Relaxed structures: SnReSe4

In SnReSe4, every Se atom was replaced by S or Te. Each began in the structure of SnReSe4, and the atoms and the lattice relaxed within its symmetry.

SnReSe4 (P2/m), spin-polarized, unstable to distortion according to a learned potential, relaxed in r2SCAN+rVV10 (VASP):
{"group": "P2/m", "cell": {"a": 5.684, "b": 3.701, "c": 6.743, "beta": 91.36}, "sites": [["Re", "1a", 0, 0, 0], ["Se", "2m", 0.2636, 0, 0.304], ["Se", "2n", 0.2503, 0.5, 0.8517], ["Sn", "1f", 0, 0.5, 0.5]]}

SnReSe4 (P2/m), spin-polarized, unstable to distortion according to a learned potential, relaxed in optB88-vdW (SIESTA):
{"group": "P2/m", "cell": {"a": 5.712, "b": 3.716, "c": 6.946, "beta": 92.62}, "sites": [["Re", "1a", 0, 0, 0], ["Se", "2m", 0.2708, 0, 0.2957], ["Se", "2n", 0.2549, 0.5, 0.8562], ["Sn", "1f", 0, 0.5, 0.5]]}

SnReS4 (P2/m), unstable to distortion according to a learned potential, relaxed in optB88-vdW (SIESTA):
{"group": "P2/m", "cell": {"a": 5.483, "b": 3.44, "c": 6.649, "beta": 93.58}, "sites": [["Re", "1a", 0, 0, 0], ["S", "2m", 0.266, 0, 0.2947], ["S", "2n", 0.2533, 0.5, 0.856], ["Sn", "1f", 0, 0.5, 0.5]]}

SnReTe4 (P2/m), unstable to distortion according to a learned potential, relaxed in r2SCAN+rVV10 (VASP):
{"group": "P2/m", "cell": {"a": 6.131, "b": 3.648, "c": 7.605, "beta": 95.72}, "sites": [["Re", "1a", 0, 0, 0], ["Sn", "1f", 0, 0.5, 0.5], ["Te", "2m", 0.2742, 0, 0.2935], ["Te", "2n", 0.2529, 0.5, 0.8533]]}

SnReTe4 (P2/m), unstable to distortion according to a learned potential, relaxed in optB88-vdW (SIESTA):
{"group": "P2/m", "cell": {"a": 6.212, "b": 3.746, "c": 7.745, "beta": 96.1}, "sites": [["Re", "1a", 0, 0, 0], ["Sn", "1f", 0, 0.5, 0.5], ["Te", "2m", 0.2793, 0, 0.2934], ["Te", "2n", 0.2539, 0.5, 0.8573]]}

SnReS4 (P2/m), held on the lattice of SnReSe4, spin-polarized, relaxed in r2SCAN+rVV10 (VASP):
{"group": "P2/m", "cell": {"a": 5.69, "b": 3.706, "c": 6.735, "beta": 91.26}, "sites": [["Re", "1a", 0, 0, 0], ["S", "2m", 0.2334, 0, 0.3116], ["S", "2n", 0.225, 0.5, 0.8555], ["Sn", "1f", 0, 0.5, 0.5]]}

SnReS4 (P2/m), held on the lattice of SnReSe4, spin-polarized, relaxed in optB88-vdW (SIESTA):
{"group": "P2/m", "cell": {"a": 5.71, "b": 3.716, "c": 6.946, "beta": 92.65}, "sites": [["Re", "1a", 0, 0, 0], ["S", "2m", 0.2413, 0, 0.2871], ["S", "2n", 0.2306, 0.5, 0.8662], ["Sn", "1f", 0, 0.5, 0.5]]}
